Relaxed structures: Ti2WNb2C5

One point defect at a time was put into Ti2WNb2C5: C vacancy (next to 3 Nb and 3 Ti); C vacancy (next to 6 Nb); Ti vacancy (site 2 of 2). The perfect cell has 40 atoms. Its lattice was held, and the atoms relaxed.

Ti2WNb2C5 (R3m), relaxed in r2SCAN:
{"group": "R3m", "cell": {"a": 3.109, "c": 38.088}, "sites": [["C", "3a", 0, 0, 0.2006], ["C", "3a", 0, 0, 0.4], ["C", "3a", 0, 0, 0.5993], ["C", "3a", 0, 0, 0.8024], ["C", "3a", 0, 0, 0.9979], ["Nb", "3a", 0, 0, 0.1005], ["Nb", "3a", 0, 0, 0.6989], ["Ti", "3a", 0, 0, 0.2986], ["Ti", "3a", 0, 0, 0.9003], ["W", "3a", 0, 0, 0.5015]]}

Ti2WNb2C5 (R3m), relaxed in PBEsol:
{"group": "R3m", "cell": {"a": 3.089, "c": 37.817}, "sites": [["C", "3a", 0, 0, 0.2008], ["C", "3a", 0, 0, 0.3999], ["C", "3a", 0, 0, 0.5993], ["C", "3a", 0, 0, 0.8024], ["C", "3a", 0, 0, 0.9978], ["Nb", "3a", 0, 0, 0.1005], ["Nb", "3a", 0, 0, 0.6988], ["Ti", "3a", 0, 0, 0.2986], ["Ti", "3a", 0, 0, 0.9004], ["W", "3a", 0, 0, 0.5016]]}

A neutral C vacancy (next to 3 Nb and 3 Ti) in Ti2WNb2C5 (R3m), 40-atom cell, relaxed in r2SCAN:
{"group": "R3m", "cell": {"a": 6.218, "c": 38.088}, "sites": [["C", "3a", 0, 0, 0.1972], ["C", "3a", 0, 0, 0.3997], ["C", "3a", 0, 0, 0.6008], ["C", "3a", 0, 0, 0.7961], ["C", "9b", 0.0002, 0.5001, 0.6001], ["C", "9b", 0.0008, 0.5004, 0.1982], ["C", "9b", 0.0008, 0.5004, 0.8001], ["C", "9b", 0.0009, 0.5004, 0.0024], ["C", "9b", 0.169, 0.3379, 0.7335], ["Nb", "3a", 0, 0, 0.3025], ["Nb", "3a", 0, 0, 0.8994], ["Nb", "9b", 0.0104, 0.5052, 0.2999], ["Nb", "9b", 0.1671, 0.3341, 0.2332], ["Ti", "3a", 0, 0, 0.099], ["Ti", "3a", 0, 0, 0.7007], ["Ti", "9b", 0.1695, 0.339, 0.4335], ["Ti", "9b", 0.1731, 0.3463, 0.036], ["W", "3a", 0, 0, 0.4986], ["W", "9b", 0.0235, 0.5118, 0.4976]]}

A neutral C vacancy (next to 3 Nb and 3 Ti) in Ti2WNb2C5 (R3m), 40-atom cell, relaxed in PBEsol:
{"group": "R3m", "cell": {"a": 6.177, "c": 37.817}, "sites": [["C", "3a", 0, 0, 0.1971], ["C", "3a", 0, 0, 0.3999], ["C", "3a", 0, 0, 0.601], ["C", "3a", 0, 0, 0.7964], ["C", "9b", 0.0002, 0.5001, 0.1982], ["C", "9b", 0.0002, 0.5001, 0.6002], ["C", "9b", 0.0008, 0.5004, 0.0026], ["C", "9b", 0.0012, 0.5006, 0.7997], ["C", "9b", 0.1687, 0.3374, 0.7334], ["Nb", "3a", 0, 0, 0.3024], ["Nb", "3a", 0, 0, 0.8996], ["Nb", "9b", 0.01, 0.505, 0.3], ["Nb", "9b", 0.1673, 0.3347, 0.2333], ["Ti", "3a", 0, 0, 0.0988], ["Ti", "3a", 0, 0, 0.7009], ["Ti", "9b", 0.1691, 0.3383, 0.4334], ["Ti", "9b", 0.173, 0.346, 0.036], ["W", "3a", 0, 0, 0.4986], ["W", "9b", 0.0193, 0.5096, 0.4975]]}

A neutral C vacancy (next to 6 Nb) in Ti2WNb2C5 (R3m), 40-atom cell, relaxed in r2SCAN:
{"group": "R3m", "cell": {"a": 6.218, "c": 38.088}, "sites": [["C", "3a", 0, 0, 0.0009], ["C", "3a", 0, 0, 0.1989], ["C", "3a", 0, 0, 0.4005], ["C", "3a", 0, 0, 0.7975], ["C", "9b", 0.0016, 0.5008, 0.1988], ["C", "9b", 0.1669, 0.3338, 0.3353], ["C", "9b", 0.167, 0.334, 0.9331], ["C", "9b", 0.1671, 0.3343, 0.1336], ["C", "9b", 0.1673, 0.3346, 0.7342], ["Nb", "3a", 0, 0, 0.3005], ["Nb", "3a", 0, 0, 0.9008], ["Nb", "9b", 0.0058, 0.5029, 0.8982], ["Nb", "9b", 0.1703, 0.3406, 0.6351], ["Ti", "3a", 0, 0, 0.1006], ["Ti", "3a", 0, 0, 0.7002], ["Ti", "9b", 0.1673, 0.3347, 0.0345], ["Ti", "9b", 0.1678, 0.3357, 0.4321], ["W", "3a", 0, 0, 0.4974], ["W", "9b", 0.0228, 0.5114, 0.4993]]}

A neutral C vacancy (next to 6 Nb) in Ti2WNb2C5 (R3m), 40-atom cell, relaxed in PBEsol:
{"group": "R3m", "cell": {"a": 6.177, "c": 37.817}, "sites": [["C", "3a", 0, 0, 0.2977], ["C", "3a", 0, 0, 0.5012], ["C", "3a", 0, 0, 0.6987], ["C", "3a", 0, 0, 0.9005], ["C", "9b", 0.0009, 0.5005, 0.6987], ["C", "9b", 0.1669, 0.3337, 0.6332], ["C", "9b", 0.1669, 0.3337, 0.4333], ["C", "9b", 0.167, 0.334, 0.8354], ["C", "9b", 0.1673, 0.3346, 0.2341], ["Nb", "3a", 0, 0, 0.4006], ["Nb", "3a", 0, 0, 0.8007], ["Nb", "9b", 0.0059, 0.503, 0.3983], ["Nb", "9b", 0.1704, 0.3409, 0.1352], ["Ti", "3a", 0, 0, 0.2004], ["Ti", "3a", 0, 0, 0.6], ["Ti", "9b", 0.1674, 0.3347, 0.5346], ["Ti", "9b", 0.1674, 0.3348, 0.9321], ["W", "3a", 0, 0, 0.9981], ["W", "9b", 0.0175, 0.5087, 0.999]]}

A neutral Ti vacancy (site 2 of 2) in Ti2WNb2C5 (R3m), 40-atom cell, relaxed in r2SCAN:
{"group": "R3m", "cell": {"a": 6.218, "c": 38.088}, "sites": [["C", "3a", 0, 0, 0.0026], ["C", "3a", 0, 0, 0.1981], ["C", "3a", 0, 0, 0.4013], ["C", "3a", 0, 0, 0.5997], ["C", "3a", 0, 0, 0.8001], ["C", "9b", 0.0009, 0.5004, 0.0014], ["C", "9b", 0.0018, 0.5009, 0.6003], ["C", "9b", 0.0115, 0.5058, 0.3993], ["C", "9b", 0.167, 0.3339, 0.5307], ["C", "9b", 0.1694, 0.3387, 0.1331], ["Nb", "3a", 0, 0, 0.3029], ["Nb", "3a", 0, 0, 0.8967], ["Nb", "9b", 0.0067, 0.5033, 0.8997], ["Nb", "9b", 0.1674, 0.3348, 0.6344], ["Ti", "3a", 0, 0, 0.7018], ["Ti", "9b", 0.0067, 0.5034, 0.7036], ["Ti", "9b", 0.1681, 0.3361, 0.433], ["W", "3a", 0, 0, 0.5022], ["W", "9b", 0.179, 0.3581, 0.8296]]}

A neutral Ti vacancy (site 2 of 2) in Ti2WNb2C5 (R3m), 40-atom cell, relaxed in PBEsol:
{"group": "R3m", "cell": {"a": 6.177, "c": 37.817}, "sites": [["C", "3a", 0, 0, 0.0027], ["C", "3a", 0, 0, 0.198], ["C", "3a", 0, 0, 0.4011], ["C", "3a", 0, 0, 0.5998], ["C", "3a", 0, 0, 0.8], ["C", "9b", 0.0001, 0.5001, 0.0019], ["C", "9b", 0.0014, 0.5007, 0.6004], ["C", "9b", 0.0097, 0.5048, 0.3996], ["C", "9b", 0.1673, 0.3345, 0.5307], ["C", "9b", 0.1683, 0.3367, 0.1326], ["Nb", "3a", 0, 0, 0.3024], ["Nb", "3a", 0, 0, 0.8978], ["Nb", "9b", 0.0059, 0.503, 0.8995], ["Nb", "9b", 0.1673, 0.3346, 0.6346], ["Ti", "3a", 0, 0, 0.7017], ["Ti", "9b", 0.0053, 0.5027, 0.7033], ["Ti", "9b", 0.1679, 0.3357, 0.433], ["W", "3a", 0, 0, 0.5009], ["W", "9b", 0.1769, 0.3539, 0.8299]]}
